Relaxed structures: CoPt2NiSi4

Biaxial strain was applied to CoPt2NiSi4 in the (010) plane. Positive strain is tensile. Indices refer to the conventional cell of the ordered crystal (Pm). The atoms and the rest of the lattice relaxed, so that the only stress is the imposed one.

CoPt2NiSi4 (Pm), relaxed in rev-vdW-DF2 (CP2K):
{"group": "Pm", "cell": {"a": 5.319, "b": 3.476, "c": 5.884, "beta": 90.43}, "sites": [["Co", "1b", 0.4956, 0.5, 0.6945], ["Ni", "1a", 0.5043, 0, 0.3083], ["Pt", "1a", 0, 0, 0.1993], ["Pt", "1b", 0.9979, 0.5, 0.8016], ["Si", "1a", 0.2073, 0, 0.5831], ["Si", "1a", 0.6599, 0, 0.9113], ["Si", "1b", 0.3395, 0.5, 0.0803], ["Si", "1b", 0.7955, 0.5, 0.4217]]}

CoPt2NiSi4 (Pm), -1% biaxial strain in the (010) plane, relaxed in r2SCAN (VASP):
{"group": "Pm", "cell": {"a": 5.224, "b": 3.501, "c": 5.805, "beta": 90.5}, "sites": [["Co", "1b", 0.4944, 0.5, 0.6955], ["Ni", "1a", 0.5053, 0, 0.308], ["Pt", "1a", 0.0011, 0, 0.1998], ["Pt", "1b", 0.997, 0.5, 0.8005], ["Si", "1a", 0.2068, 0, 0.5856], ["Si", "1a", 0.6571, 0, 0.9105], ["Si", "1b", 0.3422, 0.5, 0.0807], ["Si", "1b", 0.7962, 0.5, 0.4194]]}

CoPt2NiSi4 (Pm), -1% biaxial strain in the (010) plane, relaxed in PBEsol (VASP):
{"group": "Pm", "cell": {"a": 5.212, "b": 3.497, "c": 5.772, "beta": 90.53}, "sites": [["Co", "1b", 0.4926, 0.5, 0.6939], ["Ni", "1a", 0.507, 0, 0.3092], ["Pt", "1a", 0.0027, 0, 0.1978], ["Pt", "1b", 0.9952, 0.5, 0.8029], ["Si", "1a", 0.2062, 0, 0.5869], ["Si", "1a", 0.6574, 0, 0.9074], ["Si", "1b", 0.342, 0.5, 0.0835], ["Si", "1b", 0.7969, 0.5, 0.4184]]}

CoPt2NiSi4 (Pm), -1% biaxial strain in the (010) plane, relaxed in rev-vdW-DF2 (CP2K):
{"group": "Pm", "cell": {"a": 5.266, "b": 3.522, "c": 5.825, "beta": 90.44}, "sites": [["Co", "1b", 0.4946, 0.5, 0.6949], ["Ni", "1a", 0.5052, 0, 0.3087], ["Pt", "1a", 0.001, 0, 0.1986], ["Pt", "1b", 0.9971, 0.5, 0.8017], ["Si", "1a", 0.2068, 0, 0.5863], ["Si", "1a", 0.659, 0, 0.9083], ["Si", "1b", 0.3405, 0.5, 0.0833], ["Si", "1b", 0.7958, 0.5, 0.4184]]}

CoPt2NiSi4 (Pm), -2% biaxial strain in the (010) plane, relaxed in r2SCAN (VASP):
{"group": "Pm", "cell": {"a": 5.172, "b": 3.543, "c": 5.746, "beta": 90.5}, "sites": [["Co", "1b", 0.4934, 0.5, 0.6958], ["Ni", "1a", 0.5063, 0, 0.3085], ["Pt", "1a", 0.0022, 0, 0.199], ["Pt", "1b", 0.996, 0.5, 0.8005], ["Si", "1a", 0.2064, 0, 0.5887], ["Si", "1a", 0.656, 0, 0.9074], ["Si", "1b", 0.3433, 0.5, 0.0839], ["Si", "1b", 0.7963, 0.5, 0.4162]]}

CoPt2NiSi4 (Pm), -2% biaxial strain in the (010) plane, relaxed in PBEsol (VASP):
{"group": "Pm", "cell": {"a": 5.16, "b": 3.541, "c": 5.713, "beta": 90.53}, "sites": [["Co", "1b", 0.4916, 0.5, 0.6942], ["Ni", "1a", 0.5079, 0, 0.3096], ["Pt", "1a", 0.0038, 0, 0.1971], ["Pt", "1b", 0.9942, 0.5, 0.8029], ["Si", "1a", 0.2058, 0, 0.5903], ["Si", "1a", 0.6564, 0, 0.9041], ["Si", "1b", 0.3431, 0.5, 0.0868], ["Si", "1b", 0.7971, 0.5, 0.415]]}

CoPt2NiSi4 (Pm), -2% biaxial strain in the (010) plane, relaxed in rev-vdW-DF2 (CP2K):
{"group": "Pm", "cell": {"a": 5.213, "b": 3.564, "c": 5.766, "beta": 90.44}, "sites": [["Co", "1b", 0.4936, 0.5, 0.6952], ["Ni", "1a", 0.5062, 0, 0.3091], ["Pt", "1a", 0.0022, 0, 0.1978], ["Pt", "1b", 0.996, 0.5, 0.8017], ["Si", "1a", 0.2062, 0, 0.5894], ["Si", "1a", 0.658, 0, 0.9052], ["Si", "1b", 0.3417, 0.5, 0.0863], ["Si", "1b", 0.7961, 0.5, 0.4152]]}

CoPt2NiSi4 (Pm), -3% biaxial strain in the (010) plane, relaxed in r2SCAN (VASP):
{"group": "Pm", "cell": {"a": 5.119, "b": 3.585, "c": 5.687, "beta": 90.5}, "sites": [["Co", "1b", 0.4924, 0.5, 0.6963], ["Ni", "1a", 0.5074, 0, 0.3087], ["Pt", "1a", 0.0034, 0, 0.1985], ["Pt", "1b", 0.9949, 0.5, 0.8004], ["Si", "1a", 0.2062, 0, 0.592], ["Si", "1a", 0.6549, 0, 0.9041], ["Si", "1b", 0.3445, 0.5, 0.0872], ["Si", "1b", 0.7963, 0.5, 0.4128]]}

CoPt2NiSi4 (Pm), -3% biaxial strain in the (010) plane, relaxed in PBEsol (VASP):
{"group": "Pm", "cell": {"a": 5.107, "b": 3.585, "c": 5.655, "beta": 90.53}, "sites": [["Co", "1b", 0.4905, 0.5, 0.6945], ["Ni", "1a", 0.5091, 0, 0.31], ["Pt", "1a", 0.005, 0, 0.1965], ["Pt", "1b", 0.9931, 0.5, 0.8031], ["Si", "1a", 0.205, 0, 0.5936], ["Si", "1a", 0.6552, 0, 0.9006], ["Si", "1b", 0.3445, 0.5, 0.0902], ["Si", "1b", 0.7976, 0.5, 0.4115]]}

CoPt2NiSi4 (Pm), -3% biaxial strain in the (010) plane, relaxed in rev-vdW-DF2 (CP2K):
{"group": "Pm", "cell": {"a": 5.159, "b": 3.607, "c": 5.707, "beta": 90.44}, "sites": [["Co", "1b", 0.4925, 0.5, 0.6955], ["Ni", "1a", 0.5073, 0, 0.3088], ["Pt", "1a", 0.0033, 0, 0.1974], ["Pt", "1b", 0.995, 0.5, 0.802], ["Si", "1a", 0.2059, 0, 0.5927], ["Si", "1a", 0.6569, 0, 0.902], ["Si", "1b", 0.3429, 0.5, 0.0896], ["Si", "1b", 0.7963, 0.5, 0.412]]}

CoPt2NiSi4 (Pm), -3% biaxial strain in the (010) plane, other dimensions held, relaxed in r2SCAN (VASP):
{"group": "Pm", "cell": {"a": 5.119, "b": 3.457, "c": 5.687, "beta": 90.5}, "sites": [["Co", "1b", 0.4914, 0.5, 0.6931], ["Ni", "1a", 0.5083, 0, 0.3103], ["Pt", "1a", 0.0043, 0, 0.1977], ["Pt", "1b", 0.9941, 0.5, 0.8025], ["Si", "1a", 0.2053, 0, 0.5868], ["Si", "1a", 0.6534, 0, 0.9082], ["Si", "1b", 0.3459, 0.5, 0.0836], ["Si", "1b", 0.7972, 0.5, 0.4178]]}

CoPt2NiSi4 (Pm), -3% biaxial strain in the (010) plane, other dimensions held, relaxed in PBEsol (VASP):
{"group": "Pm", "cell": {"a": 5.107, "b": 3.45, "c": 5.655, "beta": 90.53}, "sites": [["Co", "1b", 0.4898, 0.5, 0.6915], ["Ni", "1a", 0.5098, 0, 0.3114], ["Pt", "1a", 0.0057, 0, 0.1958], ["Pt", "1b", 0.9925, 0.5, 0.8048], ["Si", "1a", 0.2044, 0, 0.5878], ["Si", "1a", 0.6535, 0, 0.9054], ["Si", "1b", 0.3461, 0.5, 0.086], ["Si", "1b", 0.7983, 0.5, 0.4171]]}

CoPt2NiSi4 (Pm), -3% biaxial strain in the (010) plane, other dimensions held, relaxed in rev-vdW-DF2 (CP2K):
{"group": "Pm", "cell": {"a": 5.159, "b": 3.476, "c": 5.707, "beta": 90.44}, "sites": [["Co", "1b", 0.4915, 0.5, 0.6926], ["Ni", "1a", 0.5082, 0, 0.3104], ["Pt", "1a", 0.0041, 0, 0.1967], ["Pt", "1b", 0.9942, 0.5, 0.8036], ["Si", "1a", 0.2052, 0, 0.5873], ["Si", "1a", 0.655, 0, 0.9066], ["Si", "1b", 0.3446, 0.5, 0.0856], ["Si", "1b", 0.7971, 0.5, 0.4172]]}
